Ca3MgSi2 (Pn-3m)

This crystal was modelled from Mg2Si (Fm-3m) by replacing 75% of the Mg by Ca in an ordered pattern.

Structure relaxed by PBE in the program VASP. Also run on that structure: the hybrid PBE0 (VASP). Relaxed separately: the machine-learned potential MACE-MPA-0+D3(BJ).

Computing times, on virtual CPUs of a shared server
Method | k-points | One run
PBE (VASP) | 4×4×4 | 82 s on 1 CPU
PBE0 (VASP) | 2×2×2 | 6.6 min on 1 CPU
MACE-MPA-0+D3(BJ) | n/a | under 1 s on 1 CPU
One run is the wall time to compute the 12-atom cell from scratch, at fixed geometry with those k-points, plus any analysis of its bands, orbitals and charges, which differs between methods.

The crystal is cubic (Pn-3m). Its primitive cell in JSON:
{"lattice_angstrom": [[0.0, 0.0, -7.0058], [7.0058, 0.0, 0.0], [0.0, -7.0058, 0.0]], "species": ["Ca", "Ca", "Ca", "Ca", "Ca", "Ca", "Mg", "Mg", "Si", "Si", "Si", "Si"], "fractional": [[0.75, 0.25, 0.75], [0.75, 0.75, 0.25], [0.25, 0.75, 0.75], [0.25, 0.75, 0.25], [0.25, 0.25, 0.75], [0.75, 0.25, 0.25], [0.25, 0.25, 0.25], [0.75, 0.75, 0.75], [0.0, 0.0, 0.0], [0.0, 0.5, 0.5], [0.5, 0.0, 0.5], [0.5, 0.5, 0.0]]}

Property | Method and value
Band gap (eV) | PBE gives 0.00, PBE0 gives 1.17
Formation energy (eV/atom) | PBE gives −0.334, MACE-MPA-0+D3(BJ) gives −0.351
Volume per atom (Å³) | PBE gives 28.65, MACE-MPA-0+D3(BJ) gives 27.12
Bulk modulus (GPa) | PBE gives 39, MACE-MPA-0+D3(BJ) gives 44

It has no band gap in PBE.

At 0 K, PBE finds no imaginary vibration at the zone centre. Its PBE energy of mixing from Mg2Si and Ca2Si in the Fm-3m structure is +41 meV/atom.